Relaxed structures: BiSbSe2Te

One point defect at a time was put into BiSbSe2Te: Bi-on-Sb antisite; Te vacancy. The perfect cell has 35 atoms. Its lattice was held, and the atoms relaxed.

BiSbSe2Te (R3m), relaxed in PBE+D3(BJ) (VASP):
{"group": "R3m", "cell": {"a": 4.171, "c": 28.752}, "sites": [["Bi", "3a", 0, 0, 0.4054], ["Sb", "3a", 0, 0, 0.5942], ["Se", "3a", 0, 0, 0.2097], ["Se", "3a", 0, 0, 0.7932], ["Te", "3a", 0, 0, 0.9975]]}

A neutral Bi-on-Sb antisite in BiSbSe2Te (R3m), 35-atom cell, relaxed in PBE+D3(BJ) (VASP):
{"group": "R3", "cell": {"a": 11.036, "c": 28.752}, "sites": [["Bi", "3a", 0, 0, 0.0227], ["Bi", "3a", 0, 0, 0.8351], ["Bi", "9b", 0.048, 0.8103, 0.69], ["Bi", "9b", 0.1445, 0.4283, 0.0228], ["Sb", "9b", 0.0445, 0.8085, 0.5011], ["Sb", "9b", 0.1441, 0.4297, 0.8343], ["Se", "3a", 0, 0, 0.219], ["Se", "3a", 0, 0, 0.6355], ["Se", "9b", 0.0494, 0.8024, 0.8865], ["Se", "9b", 0.05, 0.8113, 0.3022], ["Se", "9b", 0.1425, 0.4293, 0.2189], ["Se", "9b", 0.143, 0.4287, 0.6351], ["Te", "3a", 0, 0, 0.4304], ["Te", "9b", 0.0467, 0.8094, 0.0975], ["Te", "9b", 0.1411, 0.4262, 0.4305]]}

A neutral Te vacancy in BiSbSe2Te (R3m), 35-atom cell, relaxed in PBE+D3(BJ) (VASP):
{"group": "R3", "cell": {"a": 11.036, "c": 28.752}, "sites": [["Bi", "3a", 0, 0, 0.6013], ["Bi", "9b", 0.0514, 0.8135, 0.2636], ["Bi", "9b", 0.1421, 0.431, 0.592], ["Sb", "3a", 0, 0, 0.4053], ["Sb", "9b", 0.0405, 0.8401, 0.0715], ["Sb", "9b", 0.1516, 0.4238, 0.4054], ["Se", "3a", 0, 0, 0.2092], ["Se", "3a", 0, 0, 0.7895], ["Se", "9b", 0.0366, 0.7999, 0.4534], ["Se", "9b", 0.0487, 0.8064, 0.8722], ["Se", "9b", 0.1358, 0.4313, 0.2085], ["Se", "9b", 0.1446, 0.4317, 0.7925], ["Te", "9b", 0.0514, 0.8088, 0.6698], ["Te", "9b", 0.1414, 0.4237, 0.0017]]}
